Relaxed structures: Ga4Te3Se

A uniaxial stress strained Ga4Te3Se along [0001]. Positive strain is tensile. The atoms and the rest of the lattice relaxed, so that the only stress is the imposed one.

Ga4Te3Se (P3m1), relaxed in PBE+D3 (VASP):
{"group": "P3m1", "cell": {"a": 4.048, "c": 16.68}, "sites": [["Ga", "1a", 0, 0, 0.6729], ["Ga", "1a", 0, 0, 0.819], ["Ga", "1c", "2/3", "1/3", 0.1842], ["Ga", "1c", "2/3", "1/3", 0.331], ["Se", "1a", 0, 0, 0.3936], ["Te", "1a", 0, 0, 0.107], ["Te", "1c", "2/3", "1/3", 0.5956], ["Te", "1c", "2/3", "1/3", 0.8967]]}

Ga4Te3Se (P3m1), +1% uniaxial strain along [0001], relaxed in r2SCAN+D3(BJ) (VASP):
{"group": "P3m1", "cell": {"a": 3.994, "c": 16.899}, "sites": [["Ga", "1a", 0, 0, 0.6743], ["Ga", "1a", 0, 0, 0.8178], ["Ga", "1c", "2/3", "1/3", 0.1854], ["Ga", "1c", "2/3", "1/3", 0.3295], ["Se", "1a", 0, 0, 0.3917], ["Te", "1a", 0, 0, 0.1091], ["Te", "1c", "2/3", "1/3", 0.5979], ["Te", "1c", "2/3", "1/3", 0.8945]]}

Ga4Te3Se (P3m1), +1% uniaxial strain along [0001], relaxed in PBE+D3(BJ) (GPAW):
{"group": "P3m1", "cell": {"a": 4.004, "c": 16.623}, "sites": [["Ga", "1a", 0, 0, 0.6733], ["Ga", "1a", 0, 0, 0.8205], ["Ga", "1c", "2/3", "1/3", 0.1826], ["Ga", "1c", "2/3", "1/3", 0.3304], ["Se", "1a", 0, 0, 0.3955], ["Te", "1a", 0, 0, 0.1035], ["Te", "1c", "2/3", "1/3", 0.5942], ["Te", "1c", "2/3", "1/3", 0.9]]}

Ga4Te3Se (P3m1), +2% uniaxial strain along [0001], relaxed in r2SCAN+D3(BJ) (VASP):
{"group": "P3m1", "cell": {"a": 3.991, "c": 17.066}, "sites": [["Ga", "1a", 0, 0, 0.6756], ["Ga", "1a", 0, 0, 0.8178], ["Ga", "1c", "2/3", "1/3", 0.1853], ["Ga", "1c", "2/3", "1/3", 0.328], ["Se", "1a", 0, 0, 0.3899], ["Te", "1a", 0, 0, 0.1096], ["Te", "1c", "2/3", "1/3", 0.5997], ["Te", "1c", "2/3", "1/3", 0.8939]]}

Ga4Te3Se (P3m1), +2% uniaxial strain along [0001], relaxed in PBE+D3(BJ) (GPAW):
{"group": "P3m1", "cell": {"a": 4.0, "c": 16.788}, "sites": [["Ga", "1a", 0, 0, 0.6741], ["Ga", "1a", 0, 0, 0.82], ["Ga", "1c", "2/3", "1/3", 0.1831], ["Ga", "1c", "2/3", "1/3", 0.3296], ["Se", "1a", 0, 0, 0.3943], ["Te", "1a", 0, 0, 0.1045], ["Te", "1c", "2/3", "1/3", 0.5955], ["Te", "1c", "2/3", "1/3", 0.899]]}

Ga4Te3Se (P3m1), +3% uniaxial strain along [0001], relaxed in r2SCAN+D3(BJ) (VASP):
{"group": "P3m1", "cell": {"a": 3.989, "c": 17.234}, "sites": [["Ga", "1a", 0, 0, 0.6757], ["Ga", "1a", 0, 0, 0.8167], ["Ga", "1c", "2/3", "1/3", 0.1864], ["Ga", "1c", "2/3", "1/3", 0.3279], ["Se", "1a", 0, 0, 0.3893], ["Te", "1a", 0, 0, 0.1113], ["Te", "1c", "2/3", "1/3", 0.6005], ["Te", "1c", "2/3", "1/3", 0.8922]]}

Ga4Te3Se (P3m1), +3% uniaxial strain along [0001], relaxed in PBE+D3(BJ) (GPAW):
{"group": "P3m1", "cell": {"a": 3.998, "c": 16.952}, "sites": [["Ga", "1a", 0, 0, 0.6749], ["Ga", "1a", 0, 0, 0.8196], ["Ga", "1c", "2/3", "1/3", 0.1834], ["Ga", "1c", "2/3", "1/3", 0.3287], ["Se", "1a", 0, 0, 0.393], ["Te", "1a", 0, 0, 0.1054], ["Te", "1c", "2/3", "1/3", 0.5969], ["Te", "1c", "2/3", "1/3", 0.898]]}

Ga4Te3Se (P3m1), +3% uniaxial strain along [0001], relaxed in PBE+D3 (VASP):
{"group": "P3m1", "cell": {"a": 4.037, "c": 17.18}, "sites": [["Ga", "1a", 0, 0, 0.6749], ["Ga", "1a", 0, 0, 0.8173], ["Ga", "1c", "2/3", "1/3", 0.1858], ["Ga", "1c", "2/3", "1/3", 0.3288], ["Se", "1a", 0, 0, 0.3907], ["Te", "1a", 0, 0, 0.1101], ["Te", "1c", "2/3", "1/3", 0.599], ["Te", "1c", "2/3", "1/3", 0.8934]]}

Ga4Te3Se (P3m1), +3% uniaxial strain along [0001], other dimensions held, relaxed in r2SCAN+D3(BJ) (VASP):
{"group": "P3m1", "cell": {"a": 3.998, "c": 17.234}, "sites": [["Ga", "1a", 0, 0, 0.6758], ["Ga", "1a", 0, 0, 0.8168], ["Ga", "1c", "2/3", "1/3", 0.1863], ["Ga", "1c", "2/3", "1/3", 0.3278], ["Se", "1a", 0, 0, 0.389], ["Te", "1a", 0, 0, 0.1113], ["Te", "1c", "2/3", "1/3", 0.6008], ["Te", "1c", "2/3", "1/3", 0.8922]]}

Ga4Te3Se (P3m1), +3% uniaxial strain along [0001], other dimensions held, relaxed in PBE+D3(BJ) (GPAW):
{"group": "P3m1", "cell": {"a": 4.009, "c": 16.952}, "sites": [["Ga", "1a", 0, 0, 0.6749], ["Ga", "1a", 0, 0, 0.8197], ["Ga", "1c", "2/3", "1/3", 0.1834], ["Ga", "1c", "2/3", "1/3", 0.3287], ["Se", "1a", 0, 0, 0.3927], ["Te", "1a", 0, 0, 0.1056], ["Te", "1c", "2/3", "1/3", 0.5972], ["Te", "1c", "2/3", "1/3", 0.8978]]}
